Relaxed structures: ScPd4CuGa2

One point defect at a time was put into ScPd4CuGa2: Pd-on-Sc antisite; Cu vacancy. The perfect cell has 32 atoms. Its lattice was held, and the atoms relaxed.

ScPd4CuGa2 (P4/mmm), relaxed in PBEsol (Quantum ESPRESSO):
{"group": "P4/mmm", "cell": {"a": 4.352, "c": 6.129}, "sites": [["Cu", "1d", 0.5, 0.5, 0.5], ["Ga", "1b", 0, 0, 0.5], ["Ga", "1c", 0.5, 0.5, 0], ["Pd", "4i", 0, 0.5, 0.26], ["Sc", "1a", 0, 0, 0]]}

A neutral Pd-on-Sc antisite in ScPd4CuGa2 (P4/mmm), 32-atom cell, relaxed in r2SCAN (VASP):
{"group": "I4/mmm", "cell": {"a": 8.76, "c": 12.379}, "sites": [["Cu", "8f", 0.25, 0.25, 0.25], ["Ga", "4d", 0, 0.5, 0.25], ["Ga", "4e", 0, 0, 0.242], ["Ga", "8h", 0.2451, 0.2451, 0], ["Pd", "2a", 0, 0, 0], ["Pd", "16n", 0, 0.2468, 0.3698], ["Pd", "16n", 0, 0.2557, 0.1301], ["Sc", "2b", 0, 0, 0.5], ["Sc", "4c", 0, 0.5, 0]]}

A neutral Pd-on-Sc antisite in ScPd4CuGa2 (P4/mmm), 32-atom cell, relaxed in PBEsol (Quantum ESPRESSO):
{"group": "I4/mmm", "cell": {"a": 8.703, "c": 12.257}, "sites": [["Cu", "8f", 0.25, 0.25, 0.25], ["Ga", "4d", 0, 0.5, 0.25], ["Ga", "4e", 0, 0, 0.2414], ["Ga", "8h", 0.2455, 0.2455, 0], ["Pd", "2a", 0, 0, 0], ["Pd", "16n", 0, 0.2468, 0.37], ["Pd", "16n", 0, 0.2559, 0.1297], ["Sc", "2b", 0, 0, 0.5], ["Sc", "4c", 0, 0.5, 0]]}

A neutral Cu vacancy in ScPd4CuGa2 (P4/mmm), 32-atom cell, relaxed in r2SCAN (VASP):
{"group": "I4/mmm", "cell": {"a": 8.76, "c": 12.379}, "sites": [["Cu", "2a", 0, 0, 0], ["Cu", "4c", 0, 0.5, 0], ["Ga", "4d", 0, 0.5, 0.25], ["Ga", "4e", 0, 0, 0.252], ["Ga", "8h", 0.2491, 0.2491, 0.5], ["Pd", "16n", 0, 0.2485, 0.3814], ["Pd", "16n", 0, 0.2515, 0.1197], ["Sc", "8f", 0.25, 0.25, 0.25]]}

A neutral Cu vacancy in ScPd4CuGa2 (P4/mmm), 32-atom cell, relaxed in PBEsol (Quantum ESPRESSO):
{"group": "I4/mmm", "cell": {"a": 8.703, "c": 12.257}, "sites": [["Cu", "2a", 0, 0, 0], ["Cu", "4c", 0, 0.5, 0], ["Ga", "4d", 0, 0.5, 0.25], ["Ga", "4e", 0, 0, 0.2515], ["Ga", "8h", 0.2491, 0.2491, 0.5], ["Pd", "16n", 0, 0.2476, 0.3813], ["Pd", "16n", 0, 0.2517, 0.12], ["Sc", "8f", 0.25, 0.25, 0.25]]}
